Relaxed structures from a DFT study of Mo on Ce's site in CeO2 (Fm-3m)

They can include metastable forms and reference structures, such as a clean host or a free molecule. Learned potentials proposed many of the starting structures, and made any amorphous part.

A periodic cell (Ce19MoO40, charge +2), relaxed in r2SCAN:
60
Lattice="-2.7188 5.4377 8.1565 8.1565 5.4377 2.7188 -8.1565 5.4377 -2.7188" pbc="T T T"
O -7.095 6.472 -1.664
O -4.21 6.79 -1.348
Ce -2.777 8.101 -0.071
Mo 0.002 0.011 0.003
Ce -5.427 5.357 0.024
Ce 0.001 5.439 0.001
Ce -2.708 2.736 0.079
O -1.042 9.851 1.05
O -6.809 6.827 1.244
O 1.318 3.91 1.343
O 4.008 4.07 1.337
O -1.341 6.972 1.323
O -4.075 4.062 1.351
O -1.369 4.22 1.416
O 1.417 6.658 1.37
O -4.094 6.764 1.4
O -3.955 9.485 1.354
O 1.533 9.325 1.498
Ce 2.752 5.381 2.723
Ce -2.72 5.492 2.749
Ce 0.08 8.144 2.708
Ce -5.437 8.157 2.717
Ce -2.743 10.958 2.726
Ce -0.071 2.778 2.775
O -1.372 9.527 3.942
O -1.33 6.808 4.01
O 1.404 4.109 4.094
O 1.354 6.816 4.075
O 4.029 6.771 4.075
O -6.914 9.486 4.089
O -4.12 9.549 4.064
O 1.356 9.544 4.132
O -1.38 12.242 4.148
O -4.071 12.254 4.081
O -1.349 4.086 4.213
O -4.068 6.832 4.194
O 6.67 6.988 4.242
O -9.833 9.848 4.39
Ce 0.024 5.511 5.426
Ce -2.645 8.21 5.38
Ce 2.721 8.16 5.439
Ce -5.466 10.829 5.437
Ce 0.003 10.923 5.413
Ce -2.796 13.576 5.445
O -1.229 6.98 6.64
O 4.084 9.546 6.745
O -1.352 9.652 6.741
O 1.404 6.771 6.798
O -4.036 9.343 6.813
O -6.719 9.509 6.82
O 1.36 9.497 6.807
O -4.132 12.095 6.792
O 1.375 12.206 6.756
O -1.373 12.409 6.837
O -3.776 6.466 7.107
Ce -0.01 8.179 8.084
Ce 2.709 10.798 8.13
Ce 0.06 13.54 8.233
O 3.903 9.318 9.373
O 1.492 12.226 9.507

A periodic cell (Ce19MoO40, atomic moments summing to 1.9 μB), relaxed in r2SCAN:
60
Lattice="-2.7188 5.4377 8.1565 8.1565 5.4377 2.7188 -8.1565 5.4377 -2.7188" pbc="T T T"
O -7.062 6.55 -1.462
O -4.178 6.816 -1.342
Mo -0.344 0.327 -0.009
Ce -2.813 2.82 0.006
Ce -5.492 5.409 -0.028
Ce -0.017 5.424 -0.005
Ce -2.704 8.195 0.015
O -1.15 9.784 1.246
O 1.334 6.673 1.342
O -6.794 6.805 1.305
O 1.376 3.971 1.364
O -4.125 4.109 1.381
O -1.386 4.139 1.352
O -4.068 6.818 1.383
O 4.058 6.814 1.359
O -1.366 6.893 1.385
O -4.028 9.528 1.366
O 1.515 9.312 1.462
Ce -0.005 2.72 2.722
Ce 2.718 5.439 2.726
Ce -2.733 5.476 2.733
Ce -5.435 8.155 2.714
Ce 0.05 8.167 2.702
Ce -2.729 10.887 2.733
O -9.341 9.291 3.945
O -1.388 4.099 4.035
O 6.764 6.848 3.96
O -1.371 9.514 4.03
O -1.37 12.253 4.046
O 1.361 4.076 4.086
O -4.089 6.798 4.122
O -1.35 6.804 4.132
O 1.373 6.801 4.064
O 4.068 6.823 4.093
O -6.729 9.522 4.083
O -4.064 9.512 4.075
O 1.331 9.527 4.117
O -4.117 12.231 4.086
Ce -0.031 5.375 5.449
Ce -2.725 8.159 5.417
Ce -0.01 10.847 5.431
Ce -5.449 10.891 5.428
Ce 2.69 8.152 5.456
Ce -2.69 13.616 5.454
O 1.256 6.789 6.789
O -1.364 9.391 6.777
O 1.333 9.497 6.814
O 4.055 9.504 6.844
O -6.765 9.563 6.783
O -4.082 9.573 6.784
O -1.407 12.103 6.781
O 1.346 12.216 6.758
O -4.124 12.341 6.803
O -1.63 6.514 6.923
O -4.122 6.847 6.918
Ce 2.695 10.865 8.149
Ce -0.006 13.563 8.142
Ce -0.04 8.103 8.16
O 1.419 9.512 9.519
O 4.316 9.787 9.63

A periodic cell (Ce19MoO40, charge +1, atomic moments summing to 0.9 μB), relaxed in r2SCAN:
60
Lattice="-2.7188 5.4377 8.1565 8.1565 5.4377 2.7188 -8.1565 5.4377 -2.7188" pbc="T T T"
O -7.085 6.533 -1.47
O -4.191 6.829 -1.339
Mo -0.361 0.341 -0.009
Ce -2.819 2.83 0.005
Ce -5.499 5.403 -0.025
Ce -0.017 5.421 -0.005
Ce -2.711 8.185 0.017
O -1.136 9.806 1.232
O 1.337 6.659 1.345
O -6.801 6.81 1.3
O 1.384 3.946 1.363
O -4.128 4.11 1.386
O -1.381 4.141 1.356
O -4.068 6.821 1.382
O -1.371 6.902 1.384
O -4.013 9.533 1.366
O 1.524 9.295 1.477
Ce -0.005 2.724 2.728
Ce 2.724 5.441 2.726
Ce -2.732 5.476 2.735
Ce -5.437 8.157 2.712
Ce 0.056 8.161 2.706
Ce -2.734 10.892 2.736
O 6.766 6.861 3.949
O -9.335 9.282 3.94
O -1.383 4.092 4.029
O -1.383 9.521 4.022
O -1.373 12.253 4.031
O 1.362 4.074 4.076
O -4.093 6.799 4.133
O -1.351 6.807 4.141
O 1.38 6.794 4.065
O 4.073 6.818 4.097
O -6.724 9.522 4.079
O -4.056 9.516 4.067
O 1.325 9.524 4.129
O -4.111 12.226 4.081
Ce -2.724 8.165 5.406
Ce -0.012 10.848 5.428
Ce -5.451 10.891 5.426
Ce -0.03 5.369 5.45
Ce 2.69 8.151 5.458
Ce -2.687 13.615 5.454
O 1.246 6.797 6.796
O -1.358 9.368 6.773
O 1.332 9.502 6.829
O -6.764 9.571 6.784
O -4.077 9.574 6.775
O -1.409 12.095 6.775
O 1.355 12.205 6.758
O -4.131 12.35 6.806
O -1.652 6.499 6.934
O -4.121 6.855 6.926
O 4.045 9.512 6.859
Ce 2.689 10.869 8.142
Ce -0.005 13.561 8.142
Ce -0.028 8.107 8.162
O 1.435 9.517 9.511
O 1.346 12.244 9.508
O 4.326 9.808 9.64

A periodic cell (Ce19MoO40, charge +3, atomic moments summing to 0.9 μB), relaxed in r2SCAN:
60
Lattice="-2.7188 5.4377 8.1565 8.1565 5.4377 2.7188 -8.1565 5.4377 -2.7188" pbc="T T T"
O -7.086 6.454 -1.646
O -4.056 4.057 -1.319
O -4.202 6.792 -1.341
Ce -2.762 8.114 -0.077
Ce 0.001 5.438 0.005
Ce -2.721 2.745 0.075
Ce -5.387 5.424 0.063
O -0.974 9.854 1.055
O -6.794 6.828 1.239
O 1.32 3.914 1.337
O -1.34 6.97 1.336
O -3.929 9.498 1.344
O -4.066 4.08 1.367
O -1.359 4.217 1.431
O 1.428 6.69 1.377
O -4.081 6.783 1.407
O 1.52 9.345 1.467
Ce 2.75 5.388 2.718
Ce 0.027 8.094 2.748
Ce -5.426 8.167 2.717
Ce -2.744 10.955 2.732
Ce -0.066 2.778 2.778
Ce -2.725 5.478 2.761
O -1.372 9.508 3.942
O -1.348 6.792 4.036
O 1.416 4.108 4.091
O 1.338 6.806 4.088
O 4.027 6.782 4.069
O -6.914 9.474 4.089
O 1.374 9.523 4.071
O -4.13 9.551 4.069
O -4.074 12.248 4.079
O -1.377 12.231 4.129
O -1.347 4.076 4.243
O -4.074 6.829 4.191
O 6.685 6.97 4.21
O -9.819 9.843 4.47
Ce 0.028 5.505 5.439
Ce -2.674 8.211 5.392
Ce 2.719 8.153 5.434
Ce -5.467 10.829 5.441
Ce 0.001 10.908 5.392
Ce -2.798 13.564 5.443
O -1.265 6.957 6.671
O -1.363 9.646 6.735
O 1.375 12.192 6.734
O 1.398 6.764 6.808
O -4.063 9.371 6.819
O 1.347 9.491 6.774
O 4.081 9.532 6.755
O -4.131 12.11 6.795
O -1.364 12.392 6.823
O -3.816 6.517 7.067
Mo -2.743 5.515 8.132
Ce -0.007 8.18 8.077
Ce 2.707 10.795 8.118
Ce 0.094 13.488 8.174
O 3.933 9.352 9.392
O 1.296 9.506 9.484
O 1.495 12.22 9.487

A periodic cell (Ce19MoO40, charge +3, atomic moments summing to 0.9 μB), relaxed in r2SCAN:
60
Lattice="-2.7188 5.4377 8.1565 8.1565 5.4377 2.7188 -8.1565 5.4377 -2.7188" pbc="T T T"
O -7.094 6.483 -1.678
O -4.039 4.075 -1.309
O -4.213 6.803 -1.315
Ce 0.004 5.44 0.031
Ce -2.764 8.102 -0.022
Ce -2.712 2.75 0.108
Ce -5.428 5.362 0.054
Mo 0.024 10.782 0.087
O -1.093 9.805 1.125
O -6.81 6.816 1.254
O 1.337 3.925 1.37
O -4.074 4.068 1.386
O 4.032 4.082 1.376
O -1.36 4.207 1.44
O 1.433 6.682 1.397
O -4.089 6.765 1.439
O -1.337 6.946 1.367
O -3.967 9.488 1.382
O 1.452 9.382 1.465
Ce -5.44 8.149 2.736
Ce 0.072 8.132 2.746
Ce -0.073 2.764 2.794
Ce 2.759 5.401 2.753
Ce -2.715 5.483 2.778
Ce -2.76 10.958 2.764
O -1.383 9.532 3.975
O 1.405 4.095 4.109
O -1.324 6.818 4.078
O 1.362 6.799 4.101
O 4.03 6.786 4.104
O -6.91 9.485 4.107
O 1.353 9.53 4.142
O -4.14 9.557 4.09
O -4.102 12.256 4.118
O -1.342 4.082 4.227
O -4.065 6.837 4.231
O -1.391 12.245 4.181
O 6.66 6.978 4.276
O -9.794 9.847 4.384
Ce 0.058 5.457 5.412
Ce -2.692 8.26 5.374
Ce 0.002 10.926 5.437
Ce 2.712 8.164 5.468
Ce -5.484 10.841 5.467
Ce -2.802 13.571 5.476
O -1.245 6.969 6.669
O 1.346 6.789 6.815
O -4.056 9.353 6.828
O 1.363 9.51 6.844
O 4.086 9.546 6.784
O -1.346 9.618 6.762
O -4.137 12.095 6.828
O 1.373 12.207 6.777
O -1.378 12.389 6.868
O -3.65 6.448 7.171
Ce 0.026 8.221 8.161
Ce 2.724 10.803 8.162
Ce 0.058 13.537 8.252
O 3.94 9.335 9.437
O 1.531 12.232 9.533

A periodic cell (Ce19MoO40, charge +3, atomic moments summing to 0.9 μB), relaxed in r2SCAN:
60
Lattice="-2.7188 5.4377 8.1565 8.1565 5.4377 2.7188 -8.1565 5.4377 -2.7188" pbc="T T T"
O -4.037 4.097 -1.347
O -6.593 6.973 -1.166
Ce -2.743 2.801 0.013
Ce -5.389 5.527 0.032
Ce 0.017 5.459 0.006
Ce -2.7 8.166 0.021
O -1.169 9.624 1.107
O 1.366 4.161 1.336
O 1.353 6.83 1.34
O -4.062 4.121 1.378
O -6.809 6.824 1.439
O -4.056 6.842 1.381
O -1.366 6.817 1.414
O 4.064 6.827 1.366
O -3.996 9.541 1.374
O 1.453 9.535 1.447
O -1.357 4.036 1.451
Ce 0.099 2.746 2.741
Ce 2.754 5.468 2.712
Ce -5.433 8.179 2.733
Ce 0.015 8.169 2.705
Ce -2.709 10.871 2.694
Ce -2.711 5.447 2.768
O 7.116 6.645 3.783
O -1.39 12.255 3.939
O -1.396 9.519 3.981
O 1.406 4.117 4.068
O -4.07 6.812 4.087
O 1.403 6.804 4.074
O 4.199 6.837 4.087
O -6.897 9.53 4.067
O -4.102 9.534 4.097
O 1.353 9.522 4.052
O -4.105 12.228 4.087
O -1.324 6.826 4.193
O -1.334 4.088 4.303
Ce 0.052 5.476 5.436
Ce -2.741 8.201 5.417
Ce 2.716 8.183 5.426
Ce -5.455 10.893 5.449
Ce -0.006 10.877 5.404
Ce -2.736 13.535 5.392
O -1.365 9.464 6.748
O -1.343 12.272 6.718
O -4.155 6.724 6.786
O 1.252 6.82 6.793
O -4.068 9.523 6.83
O 1.342 9.534 6.769
O 4.074 9.496 6.8
O 1.354 12.247 6.806
O -6.701 12.256 6.8
O -4.042 12.306 6.812
O -1.716 6.619 7.076
O -1.689 15.057 7.453
Ce 2.62 10.888 8.062
Ce -0.007 8.175 8.225
Ce 0.023 13.582 8.201
O 1.378 9.52 9.513
O 4.11 9.734 9.487
Mo 5.066 10.967 10.574

A periodic cell (Ce38MoO78, charge +2), relaxed in r2SCAN:
117
Lattice="-8.1565 5.4377 8.1565 -8.1565 -8.1565 5.4377 8.1565 5.4377 8.1565" pbc="T T T"
O -1.043 -1.041 1.05
Ce -2.756 0.086 2.759
O 1.337 1.351 3.939
O -4.056 -4.049 4.046
O -1.359 -1.347 3.962
O -4.083 -1.313 4.09
O -4.105 1.396 4.112
O -1.388 1.381 4.161
Mo -8.157 -8.151 5.442
Ce -5.408 -5.399 5.357
Ce -2.712 -2.702 5.427
Ce -0.013 0.001 5.432
Ce 2.679 2.702 5.399
Ce -5.451 0.013 5.457
Ce -2.758 2.738 5.481
O -7.112 -7.106 6.49
O 1.343 1.358 6.735
O -6.804 -4.193 6.786
O -4.078 -4.071 6.757
O -6.798 -1.359 6.801
O -4.081 -1.361 6.8
O -1.364 -1.36 6.801
O -4.081 1.351 6.847
O -1.371 1.358 6.832
O -6.803 1.477 6.814
O -4.228 4.085 6.818
O -1.435 4.085 6.807
O 1.302 4.079 6.794
O 3.986 4.067 6.775
O -7.119 4.39 7.118
Ce -5.451 -2.733 8.144
Ce -0.009 2.726 8.147
Ce -8.242 -5.403 8.191
Ce -8.15 0.008 8.162
Ce -2.713 -0.017 8.174
Ce -5.407 2.682 8.246
Ce -2.732 5.437 8.159
Ce 2.727 5.438 8.159
O -9.538 -4.052 9.529
O -6.83 -4.083 9.514
O -4.105 -4.114 9.488
O -6.792 -1.393 9.519
O -4.085 -1.405 9.512
O -9.509 -1.292 9.519
O -6.773 1.276 9.542
O -1.334 1.355 9.524
O 1.377 1.37 9.493
O -9.496 1.506 9.51
O -3.989 4.054 9.532
O -1.308 4.073 9.519
O 1.429 4.085 9.512
O 4.225 4.096 9.51
O -1.359 -1.372 9.633
O -4.057 1.33 9.556
O -6.635 3.914 9.675
Ce -2.754 -2.804 10.839
Ce 0.079 0.032 10.843
Ce -8.155 -2.704 10.886
Ce -10.839 0.043 10.862
Ce -5.405 -0.04 10.9
Ce -8.075 2.686 10.912
Ce -2.684 2.676 10.896
Ce 2.753 2.76 10.86
Ce -5.408 5.352 10.905
Ce 0.003 5.422 10.873
O -9.466 -1.352 12.24
O -6.729 -1.365 12.247
O -3.933 -1.377 12.246
O -12.151 -1.332 12.226
O -1.341 1.215 12.246
O -9.49 1.366 12.233
O 1.384 1.44 12.215
O -4.076 4.04 12.239
O -1.355 4.014 12.241
O 1.364 4.109 12.239
O -4.093 6.754 12.218
O -1.38 6.77 12.229
O 1.329 6.802 12.244
O -4.068 1.34 12.282
O -6.78 1.351 12.264
O -6.796 4.071 12.304
O -1.049 -1.676 12.548
Ce -8.164 -0.006 13.611
Ce -5.442 2.706 13.63
Ce 0.005 2.71 13.594
Ce -2.724 5.408 13.589
Ce -0.086 8.12 13.567
Ce -2.752 0.028 13.683
O -1.527 9.36 14.79
O -12.381 -1.366 14.938
O -9.526 1.36 14.925
O -1.368 6.73 14.949
O -4.088 6.797 14.921
O -9.59 -1.367 14.952
O -6.854 -1.36 14.964
O -4.169 -1.347 14.983
O -6.811 1.36 15.025
O -4.086 1.36 14.995
O -1.368 1.425 14.967
O -6.811 4.078 14.958
O -4.082 4.078 14.957
O -1.351 4.078 14.955
O -1.521 -1.208 15.117
Ce -2.753 8.128 16.23
Ce -10.914 -0.019 16.278
Ce -8.168 2.716 16.326
Ce -2.722 2.752 16.328
Ce -5.441 5.448 16.287
Ce -5.477 0.017 16.358
O -9.544 1.337 17.594
O -6.796 4.084 17.615
O -4.067 6.816 17.636
O -4.094 1.401 17.696
O -4.075 4.115 17.677
O -6.819 1.366 17.82
Ce -5.409 2.804 19.011
O -6.643 4.238 20.248

A periodic cell (Ce38MoO78, atomic moments summing to 1.9 μB), relaxed in r2SCAN:
117
Lattice="-8.1565 5.4377 8.1565 -8.1565 -8.1565 5.4377 8.1565 5.4377 8.1565" pbc="T T T"
O -1.152 -1.119 1.256
Ce -2.718 0 2.719
O -1.378 -1.366 4.039
O -1.357 1.368 4.03
O 1.372 1.369 4.031
O -4.089 -4.089 4.075
O -4.09 -1.371 4.072
O -4.072 1.348 4.072
Ce -5.484 -5.494 5.435
Ce -2.728 -2.736 5.43
Ce -5.437 -0.022 5.433
Ce -0.005 0.005 5.43
Ce -2.717 2.723 5.431
Ce 2.732 2.708 5.426
O -7.038 -7.01 6.69
O -6.63 3.901 6.691
O -6.806 -4.168 6.794
O -4.092 -4.098 6.786
O -6.806 -1.43 6.789
O -4.08 -1.371 6.79
O -1.361 -1.358 6.791
O -6.805 1.265 6.793
O -4.069 1.346 6.784
O -1.353 1.358 6.771
O 1.363 1.36 6.771
O -3.998 4.086 6.794
O -1.314 4.077 6.795
O 1.411 4.085 6.795
O 4.163 4.085 6.788
Ce -5.437 -2.741 8.149
Ce -2.723 0 8.147
Ce -5.425 2.7 8.148
Ce 0.019 2.724 8.146
Ce -2.719 5.433 8.148
Ce -8.159 -5.439 8.155
Ce -8.153 -0.002 8.151
O -9.525 -4.058 9.515
O -6.807 -4.088 9.515
O -4.087 -4.084 9.508
O -6.798 -1.389 9.507
O -4.078 -1.368 9.502
O -1.361 -1.357 9.545
O -9.517 -1.319 9.514
O -6.811 1.289 9.501
O -4.068 1.347 9.518
O -1.351 1.36 9.494
O 1.367 1.37 9.503
O -9.522 1.454 9.519
O -4.005 4.083 9.501
O -1.315 4.081 9.508
O 1.408 4.086 9.511
O 4.154 4.081 9.516
O -6.64 3.917 9.6
Ce -8.113 2.744 10.844
Ce -5.466 5.386 10.843
Ce -8.153 -2.718 10.87
Ce -2.718 -2.716 10.865
Ce -10.894 0.018 10.874
Ce -5.453 -0.007 10.859
Ce -0.001 -0.002 10.863
Ce -2.712 2.733 10.861
Ce 2.732 2.705 10.87
Ce 0 5.437 10.873
O -12.332 -1.358 12.225
O -9.556 -1.36 12.225
O -6.817 -1.355 12.234
O -4.095 -1.34 12.222
O -9.525 1.35 12.243
O 1.357 1.281 12.222
O -6.805 1.374 12.219
O -4.104 1.383 12.235
O -1.38 1.367 12.218
O 1.348 4.042 12.228
O -4.094 4.082 12.222
O -1.366 4.078 12.232
O -4.066 6.797 12.237
O -1.347 6.788 12.223
O 1.373 6.792 12.233
O -1.386 -1.336 12.34
O -6.822 4.097 12.272
Ce -5.427 -2.708 13.591
Mo -0.312 -2.409 13.587
Ce -8.171 0.011 13.586
Ce -2.799 0.084 13.589
Ce -5.461 2.74 13.596
Ce -0.014 2.707 13.586
Ce -2.724 5.46 13.581
Ce 0.049 8.173 13.613
O -1.382 -1.334 14.832
O -9.552 -1.357 14.947
O -6.813 -1.357 14.947
O -6.82 1.366 14.936
O -4.083 4.099 14.947
O -1.362 4.115 14.943
O -1.36 6.897 14.945
O -12.328 -1.365 14.954
O -4.094 -1.335 14.953
O -9.526 1.362 14.974
O -4.111 1.393 14.96
O -1.387 1.386 14.956
O -6.807 4.084 14.981
O -4.069 6.814 14.957
O -1.136 9.761 15.063
Ce -10.887 -0.007 16.318
Ce -5.45 -0.004 16.311
Ce -8.164 2.72 16.315
Ce -2.728 2.745 16.322
Ce -5.424 5.445 16.317
Ce -2.668 8.205 16.311
O -6.818 1.369 17.628
O -9.535 1.348 17.717
O -4.094 1.348 17.674
O -6.787 4.09 17.721
O -4.069 4.078 17.666
O -4.071 6.806 17.669
Ce -5.463 2.665 19.055
O -7.044 3.852 20.499

A periodic cell (Ce38MoO78, charge +1, atomic moments summing to 0.9 μB), relaxed in r2SCAN:
117
Lattice="-8.1565 5.4377 8.1565 -8.1565 -8.1565 5.4377 8.1565 5.4377 8.1565" pbc="T T T"
O -1.117 -1.08 1.244
Ce -2.727 0.003 2.738
O -1.384 -1.361 4.033
O -1.357 1.37 4.023
O 1.37 1.373 4.024
O -4.093 -4.091 4.083
O -4.088 -1.37 4.072
O -4.065 1.34 4.074
Ce -5.47 -5.492 5.441
Ce -2.726 -2.737 5.436
Ce -5.438 -0.029 5.439
Ce -0.004 0.005 5.436
Ce -2.715 2.724 5.437
Ce 2.734 2.705 5.429
O -7.074 -7.048 6.68
O -6.607 3.874 6.677
O -6.81 -4.194 6.799
O -4.096 -4.103 6.787
O -6.807 -1.446 6.791
O -4.08 -1.375 6.793
O -1.36 -1.36 6.795
O -6.806 1.25 6.797
O -4.067 1.343 6.786
O -1.351 1.358 6.771
O 1.368 1.359 6.771
O -3.989 4.087 6.799
O -1.306 4.078 6.798
O 1.424 4.086 6.797
O 4.187 4.088 6.79
Ce -2.722 0 8.147
Ce 0.024 2.727 8.145
Ce -8.16 -5.431 8.174
Ce -5.439 -2.743 8.151
Ce -8.151 -0.006 8.155
Ce -5.418 2.692 8.154
Ce -2.715 5.43 8.153
O -9.518 -4.061 9.516
O -6.809 -4.094 9.515
O -4.086 -4.081 9.514
O -6.795 -1.396 9.51
O -4.072 -1.377 9.505
O -9.516 -1.315 9.52
O -6.813 1.277 9.506
O -4.063 1.342 9.52
O -1.342 1.354 9.496
O 1.365 1.368 9.51
O -9.526 1.466 9.525
O -3.993 4.085 9.507
O -1.307 4.077 9.511
O 1.422 4.085 9.513
O 4.178 4.082 9.522
O -1.362 -1.358 9.559
O -6.614 3.888 9.629
Ce -0.002 0.008 10.85
Ce -8.151 -2.715 10.877
Ce -2.727 -2.714 10.855
Ce -10.892 0.017 10.88
Ce -5.455 -0.008 10.862
Ce -8.103 2.738 10.854
Ce -2.71 2.735 10.863
Ce 2.733 2.704 10.874
Ce -5.461 5.374 10.851
Ce 0.003 5.434 10.877
O -12.344 -1.356 12.232
O -9.559 -1.358 12.23
O -6.815 -1.356 12.239
O -4.093 -1.342 12.22
O 1.356 1.254 12.222
O -9.524 1.353 12.25
O -6.805 1.374 12.223
O -4.106 1.387 12.237
O -1.375 1.366 12.216
O 1.349 4.027 12.231
O -4.094 4.082 12.228
O -1.364 4.076 12.236
O -4.066 6.795 12.243
O -1.342 6.789 12.229
O 1.377 6.787 12.238
O -6.825 4.099 12.286
O -1.397 -1.323 12.361
Ce -5.425 -2.705 13.594
Mo -0.344 -2.377 13.59
Ce -8.171 0.009 13.592
Ce -2.818 0.104 13.593
Ce -5.464 2.743 13.603
Ce -0.018 2.705 13.59
Ce -2.72 5.458 13.585
Ce 0.059 8.165 13.614
O -1.394 -1.319 14.82
O -6.811 -1.36 14.949
O -6.823 1.365 14.941
O -1.36 4.118 14.946
O -12.34 -1.364 14.959
O -9.554 -1.361 14.954
O -4.092 -1.338 14.96
O -9.529 1.36 14.985
O -4.115 1.397 14.967
O -1.386 1.388 14.962
O -6.808 4.085 14.995
O -4.082 4.103 14.954
O -4.064 6.819 14.967
O -1.36 6.909 14.952
O -1.102 9.796 15.087
Ce -10.885 -0.011 16.324
Ce -5.453 -0.006 16.314
Ce -8.163 2.717 16.32
Ce -2.728 2.749 16.328
Ce -5.423 5.442 16.321
Ce -2.671 8.191 16.314
O -6.819 1.368 17.628
O -4.093 1.345 17.68
O -9.541 1.35 17.736
O -6.791 4.095 17.741
O -4.07 4.076 17.673
O -4.069 6.809 17.672
Ce -5.457 2.653 19.056
O -7.079 3.816 20.524

A periodic cell (Ce38MoO78, charge +3, atomic moments summing to 0.9 μB), relaxed in r2SCAN:
117
Lattice="-8.1565 5.4377 8.1565 -8.1565 -8.1565 5.4377 8.1565 5.4377 8.1565" pbc="T T T"
O -0.971 -1.034 1.048
Ce -2.75 0.096 2.745
O 1.353 1.366 3.937
O -4.063 -4.049 4.04
O -1.353 -1.349 3.96
O -4.078 -1.308 4.077
O -4.093 1.4 4.096
O -1.377 1.386 4.13
Ce -5.411 -5.392 5.347
Ce -2.721 -2.696 5.428
Ce -5.448 0.009 5.436
Ce -0.004 0.012 5.423
Ce 2.683 2.727 5.403
Ce -2.742 2.747 5.458
O -7.097 -7.141 6.491
O -4.081 -4.065 6.749
O 1.351 1.369 6.725
O -6.803 -4.203 6.777
O -6.796 -1.354 6.795
O -4.078 -1.358 6.792
O -1.356 -1.352 6.785
O -4.065 1.351 6.822
O -1.356 1.363 6.807
O -6.787 1.475 6.809
O -4.217 4.079 6.81
O -1.431 4.093 6.8
O 1.308 4.091 6.786
O 3.996 4.08 6.767
O -7.109 4.395 7.183
Ce -5.45 -2.721 8.139
Ce -0.005 2.734 8.135
Ce -8.239 -5.39 8.178
Ce -8.145 0.016 8.161
Ce -2.696 -0.018 8.162
Ce -5.367 2.649 8.187
O -6.829 -4.064 9.505
O -4.102 -4.098 9.48
O -9.533 -4.048 9.52
O -6.792 -1.358 9.512
O -4.084 -1.395 9.505
O -9.507 -1.283 9.515
O -4.043 1.33 9.527
O -1.325 1.366 9.512
O 1.382 1.38 9.482
O -9.494 1.508 9.518
O -4.033 4.045 9.543
O -1.328 4.083 9.51
O 1.429 4.093 9.503
O 4.247 4.11 9.499
O -1.356 -1.361 9.608
O -6.752 1.329 9.556
O -6.643 3.934 9.656
Ce -2.756 -2.786 10.829
Ce 0.075 0.046 10.829
Ce 2.756 2.765 10.849
Ce -8.154 -2.691 10.88
Ce -10.851 0.039 10.856
Ce -5.4 -0.029 10.893
Ce -8.125 2.656 10.946
Ce -2.683 2.686 10.889
Ce -5.368 5.416 10.938
Ce 0.007 5.431 10.868
O -9.48 -1.354 12.239
O -6.734 -1.357 12.239
O -3.949 -1.359 12.235
O -12.171 -1.331 12.224
O -1.346 1.24 12.235
O -9.504 1.361 12.238
O 1.385 1.437 12.203
O -1.345 4.024 12.235
O -4.06 4.071 12.244
O 1.369 4.11 12.23
O -4.079 6.78 12.222
O -1.372 6.783 12.228
O 1.334 6.809 12.239
O -6.798 1.35 12.274
O -4.077 1.361 12.264
O -6.771 4.063 12.251
O -1.093 -1.623 12.494
Ce -10.887 -2.713 13.592
Ce -5.427 -2.705 13.589
Mo -0.035 -2.648 13.554
Ce -8.162 -0.011 13.618
Ce -5.436 2.716 13.623
Ce 0.009 2.716 13.587
Ce -2.707 5.417 13.593
Ce -0.082 8.13 13.561
Ce -2.754 0.042 13.667
O -1.501 9.403 14.805
O -12.371 -1.358 14.943
O -9.586 -1.362 14.948
O -9.523 1.369 14.927
O -6.807 4.089 14.929
O -4.077 6.811 14.918
O -6.844 -1.353 14.958
O -4.154 -1.335 14.976
O -6.806 1.369 15.031
O -4.084 1.371 14.981
O -1.368 1.428 14.96
O -4.076 4.087 14.956
O -1.341 4.092 14.956
O -1.356 6.753 14.95
O -1.489 -1.222 15.061
Ce -2.749 8.14 16.222
Ce -10.899 0.002 16.274
Ce -8.164 2.726 16.319
Ce -2.719 2.759 16.321
Ce -5.437 5.461 16.276
Ce -5.471 0.024 16.352
O -9.539 1.347 17.598
O -6.788 4.097 17.607
O -4.064 6.824 17.628
O -4.091 1.41 17.687
O -4.076 4.122 17.675
O -6.816 1.378 17.838
Ce -5.409 2.812 19.002
O -6.687 4.218 20.265
